Relaxed structures: GeSi3

Hydrostatic pressure was applied to GeSi3. The atoms and the lattice relaxed at each pressure.

GeSi3 (P3m1), at 0.5 GPa, relaxed in PBEsol (GPAW):
{"group": "P3m1", "cell": {"a": 3.864, "c": 6.382}, "sites": [["Ge", "1a", 0, 0, 0.9366], ["Si", "1a", 0, 0, 0.5585], ["Si", "1c", "2/3", "1/3", 0.0674], ["Si", "1c", "2/3", "1/3", 0.4375]]}

GeSi3 (P3m1), at 1 GPa, relaxed in PBEsol (GPAW):
{"group": "P3m1", "cell": {"a": 3.857, "c": 6.37}, "sites": [["Ge", "1a", 0, 0, 0.9366], ["Si", "1a", 0, 0, 0.5585], ["Si", "1c", "2/3", "1/3", 0.0674], ["Si", "1c", "2/3", "1/3", 0.4375]]}

GeSi3 (P3m1), at 2 GPa, relaxed in PBEsol (GPAW):
{"group": "P3m1", "cell": {"a": 3.843, "c": 6.349}, "sites": [["Ge", "1a", 0, 0, 0.9365], ["Si", "1a", 0, 0, 0.5585], ["Si", "1c", "2/3", "1/3", 0.0675], ["Si", "1c", "2/3", "1/3", 0.4375]]}
